Relaxed structures: NiZnAs

One point defect at a time was put into NiZnAs: As-on-Ni antisite; As vacancy; Ni-on-As antisite. The perfect cell has 24 atoms. Its lattice was held, and the atoms relaxed.

A neutral As-on-Ni antisite in NiZnAs (F-43m), 24-atom cell, relaxed in r2SCAN:
{"group": "F-43m", "cell": {"a": 11.232}, "sites": [["As", "4a", 0, 0, 0], ["As", "16e", 0.124, 0.124, 0.376], ["As", "16e", 0.1358, 0.1358, 0.8642], ["Ni", "4b", 0, 0, 0.5], ["Ni", "24g", 0.0016, 0.25, 0.75], ["Zn", "16e", 0.1222, 0.1222, 0.6222], ["Zn", "16e", 0.134, 0.134, 0.134]]}

A neutral As-on-Ni antisite in NiZnAs (F-43m), 24-atom cell, relaxed in PBEsol:
{"group": "F-43m", "cell": {"a": 11.194}, "sites": [["As", "4a", 0, 0, 0], ["As", "16e", 0.1242, 0.1242, 0.3758], ["As", "16e", 0.1364, 0.1364, 0.8636], ["Ni", "4b", 0, 0, 0.5], ["Ni", "24g", 0.001, 0.25, 0.75], ["Zn", "16e", 0.1222, 0.1222, 0.6222], ["Zn", "16e", 0.1327, 0.1327, 0.1327]]}

A neutral As vacancy in NiZnAs (F-43m), 24-atom cell, relaxed in r2SCAN:
{"group": "F-43m", "cell": {"a": 11.232}, "sites": [["As", "4b", 0, 0, 0.5], ["As", "24g", 0.0023, 0.25, 0.75], ["Ni", "16e", 0.1243, 0.1243, 0.6243], ["Ni", "16e", 0.131, 0.131, 0.131], ["Zn", "4c", 0.25, 0.25, 0.25], ["Zn", "4d", 0.25, 0.25, 0.75], ["Zn", "24f", 0, 0, 0.2423]]}

A neutral As vacancy in NiZnAs (F-43m), 24-atom cell, relaxed in PBEsol:
{"group": "F-43m", "cell": {"a": 11.194}, "sites": [["As", "4b", 0, 0, 0.5], ["As", "24g", 0.0022, 0.25, 0.75], ["Ni", "16e", 0.1243, 0.1243, 0.6243], ["Ni", "16e", 0.1308, 0.1308, 0.1308], ["Zn", "4c", 0.25, 0.25, 0.25], ["Zn", "4d", 0.25, 0.25, 0.75], ["Zn", "24f", 0, 0, 0.2422]]}

A neutral Ni-on-As antisite in NiZnAs (F-43m), 24-atom cell, relaxed in r2SCAN:
{"group": "F-43m", "cell": {"a": 11.232}, "sites": [["As", "4b", 0, 0, 0.5], ["As", "24g", 0.001, 0.25, 0.75], ["Ni", "4a", 0, 0, 0], ["Ni", "16e", 0.1237, 0.1237, 0.6237], ["Ni", "16e", 0.1277, 0.1277, 0.1277], ["Zn", "4c", 0.25, 0.25, 0.25], ["Zn", "4d", 0.25, 0.25, 0.75], ["Zn", "24f", 0, 0, 0.2398]]}

A neutral Ni-on-As antisite in NiZnAs (F-43m), 24-atom cell, relaxed in PBEsol:
{"group": "F-43m", "cell": {"a": 11.194}, "sites": [["As", "4b", 0, 0, 0.5], ["As", "24g", 0.0011, 0.25, 0.75], ["Ni", "4a", 0, 0, 0], ["Ni", "16e", 0.1237, 0.1237, 0.6237], ["Ni", "16e", 0.1278, 0.1278, 0.1278], ["Zn", "4c", 0.25, 0.25, 0.25], ["Zn", "4d", 0.25, 0.25, 0.75], ["Zn", "24f", 0, 0, 0.2396]]}
